Crystal record: ZnAgIn (P4/nmm)

This crystal was built from AuAgIn (P4/nmm) by replacing Au by Zn.

Method
The DFT code relaxed the cell in r2SCAN, with the DFT code's soft PAW datasets, plane waves to 500 eV, Gaussian smearing of 0.1 eV. A copy was also relaxed with PBEsol.

Computing times, on virtual CPUs of a shared AMD EPYC server
Method | k-points | One run
r2SCAN | 10×10×4 | 37 s on 1 CPU
PBEsol | 10×10×4 | 30 s on 1 CPU
r2SCAN+SOC | 10×10×4 | 67 s on 1 CPU
HSE06 | 8×8×3 | 55 s on 2 CPUs
One run is the wall time to compute the 6-atom cell from scratch, at fixed geometry with those k-points, plus any analysis of its bands, orbitals and charges, which differs between methods.

A machine-learned potential finds that this structure, once disturbed, distorts and gains at least 7 meV per atom. The plasma energy is the unscreened one, from the bands' slopes on the Fermi surface, which was sampled on a fine grid of its own, and not on the k-mesh. It is not the plasmon's energy, which is shifted by transitions between bands. Among metals that have been measured, Drude fits to optical data mostly come within 10% of such values for simple and noble metals. They are up to about 40% lower for transition metals and their compounds, and lower still for strongly correlated ones. The mean over directions is a root mean square. The product ρλ of resistivity and mean free path follows from the Fermi surface alone, which was sampled on a fine grid of its own, and not on the k-mesh. It assumes one mean free path λ for all electrons, and gives neither ρ nor λ by itself. The smaller it is, the less resistivity a thin film's or wire's surfaces add. As a guide to real films it is rough: among metals that have been measured, fits to resistivity against thickness match it for some, and are larger for most, at times tenfold. The mean over directions is a harmonic one, and can be far from the value in any one direction: here the values in the basal plane and along c differ by a factor of up to 1.5.

Properties
Property | r2SCAN | PBEsol
Formation energy (eV/atom) | 0.032 | 0.022
Volume per atom (Å³) | 18.79 | 18.25
Drude plasma energy (mean over directions), in eV | 7.29 | 7.29
Resistivity times mean free path, ρλ (mean over directions), in 10⁻¹⁶ Ω m² | 11.5 | 11.3

It has no band gap in r2SCAN. It has none in HSE06 either.

Stability
At 0 K, the machine-learned potential PET-OMat-S finds it unstable against strain. In r2SCAN it is unstable against its elements.

Structure
Tetragonal, P4/nmm (No. 129, origin choice 1), with a = 3.668 Å, c = 8.379 Å
Ag 2c (1/2, 0, 0.088)
In 2c (0, 1/2, 0.253)
Zn 2c (1/2, 0, 0.424)